Relaxed structures: Ag17PdZn2Al4

A second Pd atom was put on Ag sites at different distances from the first, in Pd-doped Ag9ZnAl2. All runs used one cell of 24 atoms, in which the atoms and the lattice relaxed.

Ag17PdZn2Al4 (I4mm), relaxed in r2SCAN:
{"group": "I4mm", "cell": {"a": 5.658, "c": 24.666}, "sites": [["Ag", "2a", 0, 0, 0.0005], ["Ag", "2a", 0, 0, 0.3331], ["Ag", "2a", 0, 0, 0.5009], ["Ag", "2a", 0, 0, 0.6665], ["Ag", "2a", 0, 0, 0.8326], ["Ag", "8c", 0.249, 0.249, 0.2495], ["Ag", "8c", 0.2492, 0.2492, 0.0837], ["Ag", "8c", 0.2499, 0.2499, 0.9167], ["Al", "4b", 0, 0.5, 0.1665], ["Al", "4b", 0, 0.5, 0.3338], ["Pd", "2a", 0, 0, 0.1663], ["Zn", "4b", 0, 0.5, 0.4998]]}

Ag17PdZn2Al4 (I4mm), relaxed in PBEsol:
{"group": "I4mm", "cell": {"a": 5.618, "c": 24.351}, "sites": [["Ag", "2a", 0, 0, 0.0005], ["Ag", "2a", 0, 0, 0.3331], ["Ag", "2a", 0, 0, 0.5009], ["Ag", "2a", 0, 0, 0.6665], ["Ag", "2a", 0, 0, 0.8326], ["Ag", "8c", 0.249, 0.249, 0.2495], ["Ag", "8c", 0.2492, 0.2492, 0.0836], ["Ag", "8c", 0.2499, 0.2499, 0.9168], ["Al", "4b", 0, 0.5, 0.1663], ["Al", "4b", 0, 0.5, 0.3339], ["Pd", "2a", 0, 0, 0.1664], ["Zn", "4b", 0, 0.5, 0.4998]]}

Ag8PdZnAl2 (Cm), close pair, relaxed in r2SCAN:
{"group": "Cm", "cell": {"a": 8.086, "b": 7.855, "c": 12.982, "beta": 108.08}, "sites": [["Ag", "2a", 0.0003, 0, 0.9976], ["Ag", "2a", 0.0015, 0.5, 0.5009], ["Ag", "2a", 0.1659, 0, 0.3349], ["Ag", "2a", 0.1684, 0.5, 0.3337], ["Ag", "2a", 0.1685, 0.5, 0.8349], ["Ag", "2a", 0.3317, 0.5, 0.1628], ["Ag", "2a", 0.333, 0, 0.1658], ["Ag", "2a", 0.3458, 0, 0.6678], ["Ag", "2a", 0.498, 0, 0.997], ["Ag", "2a", 0.4995, 0.5, 0.5024], ["Ag", "4b", 0.0833, 0.2498, 0.1664], ["Ag", "4b", 0.25, 0.2506, 0.5016], ["Ag", "4b", 0.4171, 0.2513, 0.8332], ["Al", "4b", 0.0848, 0.2302, 0.6745], ["Al", "4b", 0.4159, 0.2492, 0.3322], ["Pd", "2a", 0.165, 0, 0.8275], ["Pd", "2a", 0.3234, 0.5, 0.6679], ["Zn", "4b", 0.2482, 0.2426, 0.9956]]}

Ag8PdZnAl2 (Cm), close pair, relaxed in PBEsol:
{"group": "Cm", "cell": {"a": 8.033, "b": 7.794, "c": 12.825, "beta": 108.19}, "sites": [["Ag", "2a", 0.0005, 0, 0.9976], ["Ag", "2a", 0.0013, 0.5, 0.5012], ["Ag", "2a", 0.1659, 0, 0.3348], ["Ag", "2a", 0.1682, 0.5, 0.3337], ["Ag", "2a", 0.1685, 0.5, 0.8351], ["Ag", "2a", 0.3316, 0.5, 0.1626], ["Ag", "2a", 0.3329, 0, 0.1658], ["Ag", "2a", 0.3432, 0, 0.6678], ["Ag", "2a", 0.4977, 0, 0.9971], ["Ag", "2a", 0.4998, 0.5, 0.503], ["Ag", "4b", 0.0832, 0.2498, 0.1663], ["Ag", "4b", 0.2499, 0.2506, 0.5013], ["Ag", "4b", 0.4173, 0.2512, 0.8334], ["Al", "4b", 0.086, 0.2355, 0.6742], ["Al", "4b", 0.4158, 0.2495, 0.332], ["Pd", "2a", 0.1646, 0, 0.8276], ["Pd", "2a", 0.3247, 0.5, 0.6679], ["Zn", "4b", 0.2483, 0.2433, 0.9959]]}

Ag8PdZnAl2 (P4mm), middle pair, relaxed in r2SCAN:
{"group": "P4mm", "cell": {"a": 3.952, "c": 12.528}, "sites": [["Ag", "1a", 0, 0, 0.003], ["Ag", "1a", 0, 0, 0.6641], ["Ag", "2c", 0, 0.5, 0.1685], ["Ag", "2c", 0, 0.5, 0.498], ["Ag", "2c", 0, 0.5, 0.8334], ["Al", "1b", 0.5, 0.5, 0.3335], ["Al", "1b", 0.5, 0.5, 0.668], ["Pd", "1a", 0, 0, 0.3327], ["Zn", "1b", 0.5, 0.5, 0.9989]]}

Ag8PdZnAl2 (P4mm), middle pair, relaxed in PBEsol:
{"group": "P4mm", "cell": {"a": 3.926, "c": 12.364}, "sites": [["Ag", "1b", 0.5, 0.5, 0.003], ["Ag", "1b", 0.5, 0.5, 0.6642], ["Ag", "2c", 0, 0.5, 0.1682], ["Ag", "2c", 0, 0.5, 0.4982], ["Ag", "2c", 0, 0.5, 0.8336], ["Al", "1a", 0, 0, 0.3329], ["Al", "1a", 0, 0, 0.6684], ["Pd", "1b", 0.5, 0.5, 0.3328], ["Zn", "1a", 0, 0, 0.999]]}

Ag8PdZnAl2 (I4mm), far pair, relaxed in r2SCAN:
{"group": "I4mm", "cell": {"a": 5.614, "c": 24.85}, "sites": [["Ag", "2a", 0, 0, 0.0005], ["Ag", "2a", 0, 0, 0.3342], ["Ag", "2a", 0, 0, 0.6656], ["Ag", "2a", 0, 0, 0.834], ["Ag", "8c", 0.249, 0.249, 0.2495], ["Ag", "8c", 0.2492, 0.2492, 0.4176], ["Ag", "8c", 0.2498, 0.2498, 0.5829], ["Al", "4b", 0, 0.5, 0.1667], ["Al", "4b", 0, 0.5, 0.3335], ["Pd", "2a", 0, 0, 0.1649], ["Pd", "2a", 0, 0, 0.5009], ["Zn", "4b", 0, 0.5, 0.4999]]}

Ag8PdZnAl2 (I4mm), far pair, relaxed in PBEsol:
{"group": "I4mm", "cell": {"a": 5.576, "c": 24.531}, "sites": [["Ag", "2a", 0, 0, 0.0005], ["Ag", "2a", 0, 0, 0.3341], ["Ag", "2a", 0, 0, 0.6656], ["Ag", "2a", 0, 0, 0.8339], ["Ag", "8c", 0.249, 0.249, 0.2496], ["Ag", "8c", 0.2492, 0.2492, 0.4176], ["Ag", "8c", 0.2498, 0.2498, 0.5828], ["Al", "4b", 0, 0.5, 0.1664], ["Al", "4b", 0, 0.5, 0.3338], ["Pd", "2a", 0, 0, 0.165], ["Pd", "2a", 0, 0, 0.5008], ["Zn", "4b", 0, 0.5, 0.4999]]}
